Monoclinic BaSrTa2N2O4 from first principles

This crystal was derived from SrTaNO2 (Ima2) by replacing 50% of the Sr by Ba in an ordered pattern.

Method
r2SCAN: meta-GGA DFT (VASP), gave the structure
PBEsol: plane-wave DFT (VASP), relaxed for itself

Computing times, on virtual CPUs of a shared Intel Xeon server
Method | k-points | One run
r2SCAN (VASP) | 6×6×6 | 7.4 min on 2 CPUs
PBEsol (VASP) | 6×6×6 | 4.9 min on 1 CPU
SCAN (VASP) | 6×6×6 | 10 min on 2 CPUs
HSE06 (VASP) | 2×2×2 | 10 min on 2 CPUs
SOGGA11-X (VASP) | 3×3×3 | 9.2 min on 16 CPUs
One run is the wall time to compute the 10-atom cell from scratch, at fixed geometry with those k-points, plus any analysis of its bands, orbitals and charges, which differs between methods. Semilocal runs correct the energies, forces and stresses of HSE06 (VASP) for a coarse k-mesh, and a single run's time leaves them out.

A machine-learned potential finds that this structure, once disturbed, distorts and gains at least 7 meV per atom. Optical values are for the mean permittivity over polarisations, from direct transitions, broadened by 0.1 eV or more, and lack excitons, local fields and phonons. They have a k-mesh of their own (10×10×10), which can leave them a few per cent off. The onset of absorption is not the band gap. In tests on known crystals, it was typically 23% too low in PBEsol and 8% too low in r2SCAN.

Structure
The crystal is monoclinic (Cm). Its primitive cell in JSON:
{"lattice_angstrom": [[2.8899, -2.888, 4.0377], [-2.8899, 2.9156, 4.0576], [-2.8899, -2.9156, -4.0576]], "species": ["N", "N", "O", "O", "O", "O", "Ba", "Sr", "Ta", "Ta"], "fractional": [[0.2513, 0.2541, 0.9998], [0.2513, 0.7515, 0.4972], [0.768, 0.7737, 0.0006], [0.768, 0.2674, 0.4943], [0.7475, 0.7602, 0.4872], [0.2815, 0.2607, 0.5208], [0.2572, 0.7572, 0.0], [0.7546, 0.2532, 0.0014], [0.4886, 0.5068, 0.4818], [0.024, 0.007, 0.517]]}

Properties
Band gap (eV): r2SCAN gives 0.91, PBEsol gives 0.65
Formation energy (eV/atom): r2SCAN gives −2.684, PBEsol gives −2.512
Volume per atom (Å³): r2SCAN gives 13.58, PBEsol gives 13.39
Onset of strong absorption (10 per μm), in eV: r2SCAN gives 2.30, PBEsol gives 1.91

In r2SCAN the valence edge is mainly N p; the conduction edge is mainly Ta d. SOGGA11-X typically makes a semiconductor's gap 1.6 eV too wide. The hybrid SOGGA11-X in the program VASP disagrees on the band gap, giving 3.21 eV.

Stability
At 0 K, the machine-learned potential MACE-MPA-0 finds it unstable, with imaginary vibration at the zone centre (down to 113i cm⁻¹). The hybrid HSE06 in the program VASP relaxes the crystal into a higher symmetry, or very nearly so.